Relaxed structures: WMo2ReS8

The amount of P in WMo2ReS8 was varied, by putting it in place of one S atom (next to 1 Mo and 2 W) in cells of 24 and 12 atoms. In each cell the atoms and the lattice relaxed.

WMo2ReS8 (Pmm2), relaxed in LDA (VASP):
{"group": "Pmm2", "cell": {"a": 3.11, "b": 12.08, "c": 5.411}, "sites": [["Mo", "1a", 0, 0, 0.334], ["Mo", "1d", 0.5, 0.5, 0.1842], ["Re", "1b", 0, 0.5, 0.6469], ["S", "2g", 0, 0.1297, 0.6672], ["S", "2g", 0, 0.3657, 0.3307], ["S", "2h", 0.5, 0.1295, 0.1679], ["S", "2h", 0.5, 0.3751, 0.8341], ["W", "1c", 0.5, 0, 0.8351]]}

WMo2ReS8 (Pmm2), relaxed in optB88-vdW (CP2K):
{"group": "Pmm2", "cell": {"a": 3.186, "b": 12.367, "c": 5.544}, "sites": [["Mo", "1a", 0, 0, 0.3327], ["Mo", "1d", 0.5, 0.5, 0.1847], ["Re", "1b", 0, 0.5, 0.6477], ["S", "2g", 0, 0.127, 0.6681], ["S", "2g", 0, 0.3689, 0.3335], ["S", "2h", 0.5, 0.1273, 0.1657], ["S", "2h", 0.5, 0.3781, 0.8326], ["W", "1c", 0.5, 0, 0.8351]]}

P substituting for S (next to 1 Mo and 2 W) in WMo2ReS8 (Pmm2), 6.25% P, relaxed in r2SCAN+D3(BJ) (VASP):
24
Lattice="-6.3948 0 0 3.1974 5.4973 -0.0006 0 0.0013 -12.0106" pbc="T T T"
S -4.783 0.926 -10.479
S -1.612 0.926 -10.479
S -3.197 3.661 -10.484
S 0 3.673 -10.483
S -3.197 1.842 -7.533
S 0 1.836 -7.549
S -1.595 4.562 -7.49
S 1.595 4.562 -7.49
Mo -4.808 0.953 -5.989
Mo -1.587 0.953 -5.989
Re -3.197 3.642 -5.988
Re 0 3.616 -5.988
S -1.59 4.561 -4.477
S 1.59 4.561 -4.477
S -3.197 1.842 -4.44
S 0 1.843 -4.422
S -4.8 0.917 -1.562
S -1.595 0.917 -1.562
S -3.197 3.679 -1.56
P 0 3.668 -1.602
Mo -3.197 1.833 -0.022
Mo 0 1.834 -0.013
W -1.593 4.586 -0.018
W 1.593 4.586 -0.018

P substituting for S (next to 1 Mo and 2 W) in WMo2ReS8 (Pmm2), 6.25% P, relaxed in PBE+D3(BJ) (GPAW):
24
Lattice="-6.3124 0 0 3.1562 5.4557 -0.0022 0 0.0048 -11.7873" pbc="T T T"
S -4.723 0.92 -10.24
S -1.59 0.92 -10.24
S -3.156 3.633 -10.244
S 0 3.643 -10.248
S 0 1.819 -7.473
S -3.156 1.832 -7.438
S -1.569 4.539 -7.402
S 1.569 4.539 -7.402
Mo -4.758 0.959 -5.874
Mo -1.555 0.959 -5.874
Re -3.156 3.622 -5.875
Re 0 3.567 -5.875
S -3.156 1.833 -4.306
S 0 1.831 -4.266
S -1.563 4.538 -4.334
S 1.563 4.538 -4.334
S -4.737 0.909 -1.582
S -1.575 0.909 -1.582
S -3.156 3.642 -1.583
P 0 3.632 -1.641
Mo -3.156 1.817 -0.024
Mo 0 1.817 -0.016
W -1.575 4.549 -0.022
W 1.575 4.549 -0.022

P substituting for S (next to 1 Mo and 2 W) in WMo2ReS8 (Pmm2), 6.25% P, relaxed in optB88-vdW (CP2K):
24
Lattice="-6.4317 0 0 3.2158 5.5467 -0.002 0 0.0043 -12.1033" pbc="T T T"
S -4.811 0.932 -10.552
S -1.62 0.932 -10.552
S -3.216 3.699 -10.559
S 0 3.711 -10.56
S -3.216 1.865 -7.604
S 0 1.857 -7.625
S -1.602 4.606 -7.557
S 1.602 4.606 -7.557
Mo -4.838 0.975 -6.039
Mo -1.594 0.975 -6.039
Re 0 3.638 -6.039
Re -3.216 3.671 -6.039
S -3.216 1.866 -4.47
S -1.599 4.605 -4.513
S 1.599 4.605 -4.513
S 0 1.864 -4.447
S -4.827 0.92 -1.573
S -1.605 0.92 -1.573
S -3.216 3.711 -1.57
P 0 3.699 -1.617
Mo -3.216 1.847 -0.019
Mo 0 1.847 -0.01
W -1.604 4.627 -0.014
W 1.604 4.627 -0.014

P substituting for S (next to 1 Mo and 2 W) in WMo2ReS8 (Pmm2), 12.5% P, relaxed in r2SCAN+D3(BJ) (VASP):
12
Lattice="-3.1896 0 0 0 -5.5019 -0.0078 0 0.0184 11.8496" pbc="T T T"
S -1.595 -4.566 1.504
S 0 -1.836 1.498
S 0 -3.656 4.416
S -1.595 -0.93 4.441
Mo -1.595 -4.576 5.96
Re 0 -1.841 5.954
S 0 -3.644 7.514
S -1.595 -0.946 7.507
P 0 -1.8 10.24
S -1.595 -4.559 10.263
Mo 0 -3.642 11.797
W -1.595 -0.888 11.806

P substituting for S (next to 1 Mo and 2 W) in WMo2ReS8 (Pmm2), 12.5% P, relaxed in PBE+D3(BJ) (GPAW):
12
Lattice="-3.1504 0 0 0 -5.449 -0.0125 0 0.0286 11.6094" pbc="T T T"
S -1.575 -4.52 1.516
S 0 -1.818 1.509
S 0 -3.617 4.281
S -1.575 -0.916 4.286
Mo -1.575 -4.547 5.842
Re 0 -1.805 5.833
S 0 -3.602 7.415
S -1.575 -0.939 7.438
S -1.575 -4.5 9.998
P 0 -1.771 9.96
Mo 0 -3.595 11.551
W -1.575 -0.864 11.561

P substituting for S (next to 1 Mo and 2 W) in WMo2ReS8 (Pmm2), 12.5% P, relaxed in LDA (VASP):
12
Lattice="-3.1276 0 0 0 -5.4114 -0.0133 0 0.0303 11.5864" pbc="T T T"
S -1.564 -4.484 1.504
S 0 -1.807 1.499
S 0 -3.596 4.28
S -1.564 -0.907 4.277
Mo -1.564 -4.521 5.83
Re 0 -1.789 5.821
S 0 -3.583 7.394
S -1.564 -0.93 7.427
P 0 -1.754 9.943
S -1.564 -4.463 9.984
Mo 0 -3.567 11.527
W -1.564 -0.854 11.539

P substituting for S (next to 1 Mo and 2 W) in WMo2ReS8 (Pmm2), 12.5% P, relaxed in optB88-vdW (CP2K):
12
Lattice="-3.2182 0 0 0 -5.5483 -0.0061 0 0.0148 11.9717" pbc="T T T"
S -1.609 -4.606 1.532
S 0 -1.845 1.523
S 0 -3.687 4.449
S -1.609 -0.946 4.48
Mo -1.609 -4.611 6.012
Re 0 -1.866 6.006
S 0 -3.677 7.584
S -1.609 -0.957 7.567
S -1.609 -4.603 10.383
P 0 -1.817 10.355
Mo 0 -3.677 11.933
W -1.609 -0.896 11.941
